Ta2Cr2MoFe (C2/m)

This crystal was modelled from Nb2Cr3Fe (R-3m) by replacing Nb by Ta, then replacing 33.3% of the Cr by Mo in an ordered pattern.

How was it computed?
GPAW relaxed the cell in PBEsol, with GPAW's PBE PAW data sets, plane waves to 550 eV, Gaussian smearing of 0.1 eV. That geometry also served for MS1 (VASP). A copy was also relaxed with the machine-learned potential SevenNet-0 and r2SCAN (VASP).

Computing times, on virtual CPUs of a shared AMD EPYC server
Method | k-points | One run
PBEsol (GPAW) | 10×10×10 | 9 min on 8 CPUs
MS1 (VASP) | 10×10×10 | not given
r2SCAN (VASP) | 10×10×10 | not given
SevenNet-0 | n/a | under 1 s on 1 CPU
PBEsol+DMFT (w2dynamics) | 8×8×8 | not given
One run is the wall time to compute the 6-atom cell from scratch, at fixed geometry with those k-points, plus any analysis of its bands, orbitals and charges, which differs between methods. DMFT's k-points and times are for primitive cells, which can have fewer atoms, and one run covers its bands and all the iterations of its loop.

MS1 is a meta-GGA “made simple”, with one fitted parameter. The density of states is a broadened average over interpolated bands, and can be 20% or more from the value at the Fermi level itself. The spins were started parallel, and another order may lie lower.

Where are the atoms?
The crystal is monoclinic (C2/m). Its primitive cell in fractional coordinates:
a, b, c = 4.966, 4.966, 4.976 Å; α, β, γ = 58.84°, 58.84°, 58.53°
Mo 0 0 0.5
Cr 0.5 0 0
Cr 0 0.5 0
Fe 0 0 0
Ta 0.376 0.376 0.3713
Ta 0.624 0.624 0.6287

What does the calculation predict?
Formation energy (eV/atom): PBEsol gives −0.067, SevenNet-0 gives −0.196
Spin moment per atom (μB): PBEsol gives 0.30, MS1 gives 0.54, r2SCAN gives 0.61
Volume per atom (Å³): PBEsol gives 14.05, SevenNet-0 gives 14.47
Bulk modulus (GPa): SevenNet-0 gives 211
Density of states within 0.4 eV of E_F (states/eV per atom): PBEsol gives 1.19, MS1 gives 0.85, r2SCAN gives 0.72

It has no band gap in PBEsol, and the states at the Fermi level are mainly Cr d and Fe d. Dynamical mean-field theory (PBEsol+DMFT in w2dynamics; U = 4.5 eV and J = 0.7 eV on Cr d; U = 6.6 eV and J = 0.82 eV on Fe d; U = 3.2 eV and J = 0.53 eV on Mo d) describes the paramagnet at 600 K. Such results depend on U and J. The paramagnet is a Fermi liquid. It has a mass enhancement of 1.4 and unscreened d moments of up to 0.7 μB.

What is known of its stability?
At 0 K, SevenNet-0 finds no imaginary vibration in a supercell of 48 atoms. Its PBEsol energy of mixing from Ta2Cr3Fe and Ta2Mo3Fe in the R-3m structure is +17 meV/atom.